Relaxed structures: CuHg2GaTe4

In CuHg2GaTe4, one Cu atom in 5 was replaced by Mg or Zn. All runs used one cell of 40 atoms, in which the atoms and the lattice relaxed.

CuHg2GaTe4 (I-4), relaxed in SOGGA (VASP):
{"group": "I-4", "cell": {"a": 6.243, "c": 12.315}, "sites": [["Cu", "2a", 0, 0, 0], ["Ga", "2d", 0, 0.5, 0.75], ["Hg", "2b", 0, 0, 0.5], ["Hg", "2c", 0, 0.5, 0.25], ["Te", "8g", 0.219, 0.7563, 0.8791]]}

CuHg2GaTe4 (I-4), relaxed in LDA (CP2K):
{"group": "I-4", "cell": {"a": 6.239, "c": 12.307}, "sites": [["Cu", "2a", 0, 0, 0], ["Ga", "2d", 0, 0.5, 0.75], ["Hg", "2b", 0, 0, 0.5], ["Hg", "2c", 0, 0.5, 0.25], ["Te", "8g", 0.219, 0.7558, 0.8788]]}

Mg substituting for Cu in CuHg2GaTe4 (I-4), 1 in 5, relaxed in r2SCAN (our DFT code):
{"group": "I-4", "cell": {"a": 14.26, "c": 12.506}, "sites": [["Cu", "8g", 0.1, 0.7005, 0.4996], ["Ga", "2c", 0, 0.5, 0.25], ["Ga", "8g", 0.0999, 0.2027, 0.747], ["Hg", "2b", 0, 0, 0.5], ["Hg", "2d", 0, 0.5, 0.75], ["Hg", "8g", 0.099, 0.6946, 0.9934], ["Hg", "8g", 0.1065, 0.2025, 0.2567], ["Mg", "2a", 0, 0, 0], ["Te", "8g", 0.0351, 0.3556, 0.3792], ["Te", "8g", 0.0446, 0.8357, 0.6202], ["Te", "8g", 0.0571, 0.8528, 0.1311], ["Te", "8g", 0.0662, 0.3461, 0.8773], ["Te", "8g", 0.2365, 0.7548, 0.3802]]}

Mg substituting for Cu in CuHg2GaTe4 (I-4), 1 in 5, relaxed in PBEsol (our DFT code):
{"group": "I-4", "cell": {"a": 14.123, "c": 12.435}, "sites": [["Cu", "8g", 0.1002, 0.7004, 0.4993], ["Ga", "2c", 0, 0.5, 0.25], ["Ga", "8g", 0.0997, 0.2035, 0.7463], ["Hg", "2b", 0, 0, 0.5], ["Hg", "2d", 0, 0.5, 0.75], ["Hg", "8g", 0.0989, 0.6952, 0.9944], ["Hg", "8g", 0.106, 0.2023, 0.2564], ["Mg", "2a", 0, 0, 0], ["Te", "8g", 0.0353, 0.3547, 0.38], ["Te", "8g", 0.0458, 0.8358, 0.619], ["Te", "8g", 0.0567, 0.8519, 0.1318], ["Te", "8g", 0.0659, 0.3473, 0.8782], ["Te", "8g", 0.2371, 0.7535, 0.381]]}

Mg substituting for Cu in CuHg2GaTe4 (I-4), 1 in 5, relaxed in SOGGA (VASP):
{"group": "I-4", "cell": {"a": 14.062, "c": 12.385}, "sites": [["Cu", "8g", 0.1001, 0.7004, 0.4993], ["Ga", "2c", 0, 0.5, 0.25], ["Ga", "8g", 0.0998, 0.2037, 0.7462], ["Hg", "2b", 0, 0, 0.5], ["Hg", "2d", 0, 0.5, 0.75], ["Hg", "8g", 0.0987, 0.6953, 0.9944], ["Hg", "8g", 0.1062, 0.2024, 0.2565], ["Mg", "2a", 0, 0, 0], ["Te", "8g", 0.0353, 0.3547, 0.3801], ["Te", "8g", 0.0458, 0.8358, 0.619], ["Te", "8g", 0.0566, 0.8516, 0.1321], ["Te", "8g", 0.066, 0.3474, 0.8782], ["Te", "8g", 0.2372, 0.7534, 0.3812]]}

Mg substituting for Cu in CuHg2GaTe4 (I-4), 1 in 5, relaxed in LDA (CP2K):
{"group": "I-4", "cell": {"a": 14.059, "c": 12.364}, "sites": [["Cu", "8g", 0.1, 0.7003, 0.4996], ["Ga", "2c", 0, 0.5, 0.25], ["Ga", "8g", 0.0993, 0.2034, 0.7466], ["Hg", "2b", 0, 0, 0.5], ["Hg", "2d", 0, 0.5, 0.75], ["Hg", "8g", 0.0991, 0.6953, 0.9944], ["Hg", "8g", 0.1065, 0.2023, 0.256], ["Mg", "2a", 0, 0, 0], ["Te", "8g", 0.0358, 0.3546, 0.3798], ["Te", "8g", 0.0459, 0.8364, 0.619], ["Te", "8g", 0.0563, 0.8511, 0.1318], ["Te", "8g", 0.0653, 0.3472, 0.8783], ["Te", "8g", 0.2371, 0.754, 0.381]]}

Zn substituting for Cu in CuHg2GaTe4 (I-4), 1 in 5, relaxed in r2SCAN (our DFT code):
{"group": "I-4", "cell": {"a": 14.233, "c": 12.449}, "sites": [["Cu", "8g", 0.099, 0.7004, 0.4994], ["Ga", "2c", 0, 0.5, 0.25], ["Ga", "8g", 0.0984, 0.2012, 0.7498], ["Hg", "2b", 0, 0, 0.5], ["Hg", "2d", 0, 0.5, 0.75], ["Hg", "8g", 0.1007, 0.6962, 0.9933], ["Hg", "8g", 0.1047, 0.2013, 0.2533], ["Te", "8g", 0.0363, 0.355, 0.3784], ["Te", "8g", 0.0451, 0.836, 0.6209], ["Te", "8g", 0.0551, 0.8586, 0.1244], ["Te", "8g", 0.0655, 0.3461, 0.8784], ["Te", "8g", 0.2344, 0.7558, 0.3783], ["Zn", "2a", 0, 0, 0]]}

Zn substituting for Cu in CuHg2GaTe4 (I-4), 1 in 5, relaxed in PBEsol (our DFT code):
{"group": "I-4", "cell": {"a": 14.095, "c": 12.375}, "sites": [["Cu", "8g", 0.0991, 0.7003, 0.4992], ["Ga", "2c", 0, 0.5, 0.25], ["Ga", "8g", 0.0983, 0.2017, 0.7494], ["Hg", "2b", 0, 0, 0.5], ["Hg", "2d", 0, 0.5, 0.75], ["Hg", "8g", 0.1005, 0.6968, 0.9942], ["Hg", "8g", 0.1044, 0.201, 0.2529], ["Te", "8g", 0.0365, 0.354, 0.3791], ["Te", "8g", 0.0462, 0.8361, 0.6199], ["Te", "8g", 0.0544, 0.8581, 0.1243], ["Te", "8g", 0.0652, 0.3473, 0.8793], ["Te", "8g", 0.2348, 0.7546, 0.3791], ["Zn", "2a", 0, 0, 0]]}

Zn substituting for Cu in CuHg2GaTe4 (I-4), 1 in 5, relaxed in SOGGA (VASP):
{"group": "I-4", "cell": {"a": 14.026, "c": 12.32}, "sites": [["Cu", "8g", 0.0989, 0.7002, 0.4993], ["Ga", "2c", 0, 0.5, 0.25], ["Ga", "8g", 0.0984, 0.2018, 0.7494], ["Hg", "2b", 0, 0, 0.5], ["Hg", "2d", 0, 0.5, 0.75], ["Hg", "8g", 0.1005, 0.6969, 0.9943], ["Hg", "8g", 0.1043, 0.2011, 0.2528], ["Te", "8g", 0.0366, 0.3539, 0.3791], ["Te", "8g", 0.0462, 0.8362, 0.6199], ["Te", "8g", 0.0543, 0.858, 0.1244], ["Te", "8g", 0.0652, 0.3473, 0.8793], ["Te", "8g", 0.2347, 0.7545, 0.3793], ["Zn", "2a", 0, 0, 0]]}

Zn substituting for Cu in CuHg2GaTe4 (I-4), 1 in 5, relaxed in LDA (CP2K):
{"group": "I-4", "cell": {"a": 14.021, "c": 12.316}, "sites": [["Cu", "8g", 0.099, 0.7003, 0.4992], ["Ga", "2c", 0, 0.5, 0.25], ["Ga", "8g", 0.0982, 0.2017, 0.7496], ["Hg", "2b", 0, 0, 0.5], ["Hg", "2d", 0, 0.5, 0.75], ["Hg", "8g", 0.1006, 0.6971, 0.9945], ["Hg", "8g", 0.1041, 0.2009, 0.2524], ["Te", "8g", 0.0369, 0.354, 0.3788], ["Te", "8g", 0.0462, 0.8363, 0.6202], ["Te", "8g", 0.0544, 0.8584, 0.1241], ["Te", "8g", 0.065, 0.3472, 0.8791], ["Te", "8g", 0.2348, 0.7548, 0.3788], ["Zn", "2a", 0, 0, 0]]}
